Relaxed structures: HgS

In HgS, one Hg atom in 27 was replaced by Ti or V. All runs used one cell of 54 atoms, in which the atoms and the lattice relaxed.

Ti substituting for Hg in HgS (F-43m), 1 in 27, spin-polarized, relaxed in r2SCAN:
{"group": "F-43m", "cell": {"a": 17.791}, "sites": [["Hg", "16e", 0.1661, 0.1661, 0.3339], ["Hg", "16e", 0.1668, 0.1668, 0.6668], ["Hg", "24f", 0, 0, 0.3345], ["Hg", "48h", 0.0015, 0.1675, 0.8325], ["S", "4d", 0.25, 0.25, 0.75], ["S", "16e", 0.0761, 0.0761, 0.0761], ["S", "16e", 0.0833, 0.0833, 0.4167], ["S", "24g", 0.0834, 0.25, 0.25], ["S", "48h", 0.0828, 0.0828, 0.7496], ["Ti", "4a", 0, 0, 0]]}

Ti substituting for Hg in HgS (F-43m), 1 in 27, spin-polarized, relaxed in PBEsol:
{"group": "F-43m", "cell": {"a": 17.635}, "sites": [["Hg", "16e", 0.1664, 0.1664, 0.3336], ["Hg", "16e", 0.1668, 0.1668, 0.6668], ["Hg", "24f", 0, 0, 0.3347], ["Hg", "48h", 0.0017, 0.1675, 0.8325], ["S", "4d", 0.25, 0.25, 0.75], ["S", "16e", 0.0759, 0.0759, 0.0759], ["S", "16e", 0.0834, 0.0834, 0.4166], ["S", "24g", 0.0834, 0.25, 0.25], ["S", "48h", 0.0827, 0.0827, 0.7496], ["Ti", "4a", 0, 0, 0]]}

V substituting for Hg in HgS (F-43m), 1 in 27, spin-polarized, relaxed in r2SCAN:
{"group": "F-43m", "cell": {"a": 17.76}, "sites": [["Hg", "16e", 0.1665, 0.1665, 0.3335], ["Hg", "16e", 0.1668, 0.1668, 0.6668], ["Hg", "24f", 0, 0, 0.3341], ["Hg", "48h", 0.0006, 0.1663, 0.8337], ["S", "4d", 0.25, 0.25, 0.75], ["S", "16e", 0.0759, 0.0759, 0.0759], ["S", "16e", 0.0833, 0.0833, 0.4167], ["S", "24g", 0.0829, 0.25, 0.25], ["S", "48h", 0.083, 0.083, 0.7499], ["V", "4a", 0, 0, 0]]}

V substituting for Hg in HgS (F-43m), 1 in 27, spin-polarized, relaxed in PBEsol:
{"group": "F-43m", "cell": {"a": 17.597}, "sites": [["Hg", "16e", 0.1666, 0.1666, 0.3334], ["Hg", "16e", 0.1668, 0.1668, 0.6668], ["Hg", "24f", 0, 0, 0.3341], ["Hg", "48h", 0.0003, 0.166, 0.834], ["S", "4d", 0.25, 0.25, 0.75], ["S", "16e", 0.0754, 0.0754, 0.0754], ["S", "16e", 0.0834, 0.0834, 0.4166], ["S", "24g", 0.0828, 0.25, 0.25], ["S", "48h", 0.0829, 0.0829, 0.7498], ["V", "4a", 0, 0, 0]]}
